Relaxed structures: MnGa2O4

One point defect at a time was put into MnGa2O4: Mn vacancy; Ga vacancy. The perfect cell has 28 atoms. Its lattice was held, and the atoms relaxed.

MnGa2O4 (Fd-3m), spin-polarized, relaxed in PBE (VASP):
{"group": "Fd-3m", "origin": 2, "cell": {"a": 8.546}, "sites": [["Ga", "16d", 0, 0, 0.5], ["Mn", "8a", 0.125, 0.125, 0.125], ["O", "32e", 0.0131, 0.0131, 0.7369]]}

A neutral Mn vacancy in MnGa2O4 (Fd-3m), 28-atom cell, spin-polarized, relaxed in PBE (VASP):
{"group": "P-4m2", "cell": {"a": 6.043, "c": 8.546}, "sites": [["Ga", "4j", 0, 0.2461, 0.3747], ["Ga", "4k", 0.2409, 0.5, 0.1201], ["Mn", "1c", 0.5, 0.5, 0.5], ["Mn", "2g", 0, 0.5, 0.7503], ["O", "4j", 0, 0.2266, 0.6117], ["O", "4j", 0, 0.2861, 0.1531], ["O", "4k", 0.2351, 0.5, 0.3888], ["O", "4k", 0.2784, 0.5, 0.8841]]}

A neutral Ga vacancy in MnGa2O4 (Fd-3m), 28-atom cell, spin-polarized, relaxed in PBE (VASP):
{"group": "P2/m", "cell": {"a": 6.043, "b": 6.043, "c": 8.546, "beta": 90.0}, "sites": [["Ga", "1a", 0, 0, 0], ["Ga", "1d", 0.5, 0, 0], ["Ga", "1f", 0, 0.5, 0.5], ["Ga", "4o", 0.2593, 0.2514, 0.2538], ["Mn", "2m", 0.2377, 0, 0.6117], ["Mn", "2n", 0.2538, 0.5, 0.8729], ["O", "2m", 0.0271, 0, 0.2329], ["O", "2m", 0.483, 0, 0.2389], ["O", "2n", 0.0221, 0.5, 0.2531], ["O", "2n", 0.4663, 0.5, 0.2226], ["O", "4o", 0.2276, 0.2537, 0.482], ["O", "4o", 0.2496, 0.2239, 0.0028]]}
